Relaxed structures: KRhSe2

Biaxial strain was applied to KRhSe2 in the (0001) plane. Positive strain is tensile. Indices refer to the conventional cell of the ordered crystal (R3m). The atoms and the rest of the lattice relaxed, so that the only stress is the imposed one.

KRhSe2 (R3m), relaxed in HSE06 (our DFT code):
{"group": "R3m", "cell": {"a": 3.82, "c": 21.72}, "sites": [["K", "3a", 0, 0, 0.0004], ["Rh", "3a", 0, 0, 0.1688], ["Se", "3a", 0, 0, 0.5578], ["Se", "3a", 0, 0, 0.7794]]}

KRhSe2 (R3m), relaxed in HSE12 (our DFT code):
{"group": "R3m", "cell": {"a": 3.808, "c": 21.761}, "sites": [["K", "3a", 0, 0, 0.9995], ["Rh", "3a", 0, 0, 0.8313], ["Se", "3a", 0, 0, 0.2208], ["Se", "3a", 0, 0, 0.442]]}

KRhSe2 (R3m), relaxed in rev-vdW-DF2 (CP2K):
{"group": "R3m", "cell": {"a": 3.879, "c": 21.533}, "sites": [["K", "3a", 0, 0, 0.0001], ["Rh", "3a", 0, 0, 0.169], ["Se", "3a", 0, 0, 0.5593], ["Se", "3a", 0, 0, 0.778]]}

KRhSe2 (R3m), -1.5% biaxial strain in the (0001) plane, relaxed in HSE06 (our DFT code):
{"group": "R3m", "cell": {"a": 3.762, "c": 21.981}, "sites": [["K", "3a", 0, 0, 0.0007], ["Rh", "3a", 0, 0, 0.1687], ["Se", "3a", 0, 0, 0.5583], ["Se", "3a", 0, 0, 0.7787]]}

KRhSe2 (R3m), -1.5% biaxial strain in the (0001) plane, relaxed in PBEsol (our DFT code):
{"group": "R3m", "cell": {"a": 3.772, "c": 21.482}, "sites": [["K", "3a", 0, 0, 0.9999], ["Rh", "3a", 0, 0, 0.831], ["Se", "3a", 0, 0, 0.221], ["Se", "3a", 0, 0, 0.4417]]}

KRhSe2 (R3m), -1.5% biaxial strain in the (0001) plane, relaxed in r2SCAN (our DFT code):
{"group": "R3m", "cell": {"a": 3.781, "c": 21.907}, "sites": [["K", "3a", 0, 0, 0.9995], ["Rh", "3a", 0, 0, 0.8312], ["Se", "3a", 0, 0, 0.222], ["Se", "3a", 0, 0, 0.441]]}

KRhSe2 (R3m), -1.5% biaxial strain in the (0001) plane, relaxed in HSE12 (our DFT code):
{"group": "R3m", "cell": {"a": 3.751, "c": 22.016}, "sites": [["K", "3a", 0, 0, 0.0007], ["Rh", "3a", 0, 0, 0.1686], ["Se", "3a", 0, 0, 0.5585], ["Se", "3a", 0, 0, 0.7786]]}

KRhSe2 (R3m), -1.5% biaxial strain in the (0001) plane, relaxed in rev-vdW-DF2 (CP2K):
{"group": "R3m", "cell": {"a": 3.821, "c": 21.812}, "sites": [["K", "3a", 0, 0, 0.0004], ["Rh", "3a", 0, 0, 0.1689], ["Se", "3a", 0, 0, 0.5598], ["Se", "3a", 0, 0, 0.7774]]}

KRhSe2 (R3m), +1.5% biaxial strain in the (0001) plane, relaxed in HSE06 (our DFT code):
{"group": "R3m", "cell": {"a": 3.877, "c": 21.472}, "sites": [["K", "3a", 0, 0, 0.0001], ["Rh", "3a", 0, 0, 0.1689], ["Se", "3a", 0, 0, 0.5573], ["Se", "3a", 0, 0, 0.7801]]}

KRhSe2 (R3m), +1.5% biaxial strain in the (0001) plane, relaxed in PBEsol (our DFT code):
{"group": "R3m", "cell": {"a": 3.887, "c": 20.907}, "sites": [["K", "3a", 0, 0, 0.9993], ["Rh", "3a", 0, 0, 0.1694], ["Se", "3a", 0, 0, 0.5572], ["Se", "3a", 0, 0, 0.7805]]}

KRhSe2 (R3m), +1.5% biaxial strain in the (0001) plane, relaxed in r2SCAN (our DFT code):
{"group": "R3m", "cell": {"a": 3.896, "c": 21.376}, "sites": [["K", "3a", 0, 0, 0], ["Rh", "3a", 0, 0, 0.1691], ["Se", "3a", 0, 0, 0.5581], ["Se", "3a", 0, 0, 0.7793]]}

KRhSe2 (R3m), +1.5% biaxial strain in the (0001) plane, relaxed in HSE12 (our DFT code):
{"group": "R3m", "cell": {"a": 3.865, "c": 21.517}, "sites": [["K", "3a", 0, 0, 0.0002], ["Rh", "3a", 0, 0, 0.1688], ["Se", "3a", 0, 0, 0.5575], ["Se", "3a", 0, 0, 0.7799]]}

KRhSe2 (R3m), +1.5% biaxial strain in the (0001) plane, relaxed in rev-vdW-DF2 (CP2K):
{"group": "R3m", "cell": {"a": 3.938, "c": 21.263}, "sites": [["K", "3a", 0, 0, 0.0002], ["Rh", "3a", 0, 0, 0.8309], ["Se", "3a", 0, 0, 0.2213], ["Se", "3a", 0, 0, 0.4412]]}

KRhSe2 (R3m), +3% biaxial strain in the (0001) plane, relaxed in HSE06 (our DFT code):
{"group": "R3m", "cell": {"a": 3.934, "c": 21.232}, "sites": [["K", "3a", 0, 0, 0.0002], ["Rh", "3a", 0, 0, 0.8309], ["Se", "3a", 0, 0, 0.2193], ["Se", "3a", 0, 0, 0.4432]]}

KRhSe2 (R3m), +3% biaxial strain in the (0001) plane, relaxed in PBEsol (our DFT code):
{"group": "R3m", "cell": {"a": 3.945, "c": 20.634}, "sites": [["K", "3a", 0, 0, 0.9989], ["Rh", "3a", 0, 0, 0.1696], ["Se", "3a", 0, 0, 0.5566], ["Se", "3a", 0, 0, 0.7814]]}

KRhSe2 (R3m), +3% biaxial strain in the (0001) plane, relaxed in r2SCAN (our DFT code):
{"group": "R3m", "cell": {"a": 3.953, "c": 21.124}, "sites": [["K", "3a", 0, 0, 0.0004], ["Rh", "3a", 0, 0, 0.8308], ["Se", "3a", 0, 0, 0.2201], ["Se", "3a", 0, 0, 0.4424]]}

KRhSe2 (R3m), +3% biaxial strain in the (0001) plane, relaxed in HSE12 (our DFT code):
{"group": "R3m", "cell": {"a": 3.922, "c": 21.281}, "sites": [["K", "3a", 0, 0, 0.9999], ["Rh", "3a", 0, 0, 0.169], ["Se", "3a", 0, 0, 0.557], ["Se", "3a", 0, 0, 0.7805]]}

KRhSe2 (R3m), +3% biaxial strain in the (0001) plane, relaxed in rev-vdW-DF2 (CP2K):
{"group": "R3m", "cell": {"a": 3.996, "c": 21.003}, "sites": [["K", "3a", 0, 0, 0.0006], ["Rh", "3a", 0, 0, 0.8307], ["Se", "3a", 0, 0, 0.2207], ["Se", "3a", 0, 0, 0.4416]]}

KRhSe2 (R3m), +3% biaxial strain in the (0001) plane, other dimensions held, relaxed in HSE06 (our DFT code):
{"group": "R3m", "cell": {"a": 3.934, "c": 21.719}, "sites": [["K", "3a", 0, 0, 0.9999], ["Rh", "3a", 0, 0, 0.8311], ["Se", "3a", 0, 0, 0.2186], ["Se", "3a", 0, 0, 0.4439]]}

KRhSe2 (R3m), +3% biaxial strain in the (0001) plane, other dimensions held, relaxed in PBEsol (our DFT code):
{"group": "R3m", "cell": {"a": 3.945, "c": 21.188}, "sites": [["K", "3a", 0, 0, 0.9993], ["Rh", "3a", 0, 0, 0.1693], ["Se", "3a", 0, 0, 0.5557], ["Se", "3a", 0, 0, 0.7821]]}

KRhSe2 (R3m), +3% biaxial strain in the (0001) plane, other dimensions held, relaxed in r2SCAN (our DFT code):
{"group": "R3m", "cell": {"a": 3.953, "c": 21.636}, "sites": [["K", "3a", 0, 0, 0.0001], ["Rh", "3a", 0, 0, 0.831], ["Se", "3a", 0, 0, 0.2194], ["Se", "3a", 0, 0, 0.4431]]}

KRhSe2 (R3m), +3% biaxial strain in the (0001) plane, other dimensions held, relaxed in HSE12 (our DFT code):
{"group": "R3m", "cell": {"a": 3.922, "c": 21.76}, "sites": [["K", "3a", 0, 0, 0.0002], ["Rh", "3a", 0, 0, 0.1688], ["Se", "3a", 0, 0, 0.5562], ["Se", "3a", 0, 0, 0.7811]]}

KRhSe2 (R3m), +3% biaxial strain in the (0001) plane, other dimensions held, relaxed in rev-vdW-DF2 (CP2K):
{"group": "R3m", "cell": {"a": 3.996, "c": 21.535}, "sites": [["K", "3a", 0, 0, 0.0003], ["Rh", "3a", 0, 0, 0.8309], ["Se", "3a", 0, 0, 0.22], ["Se", "3a", 0, 0, 0.4425]]}
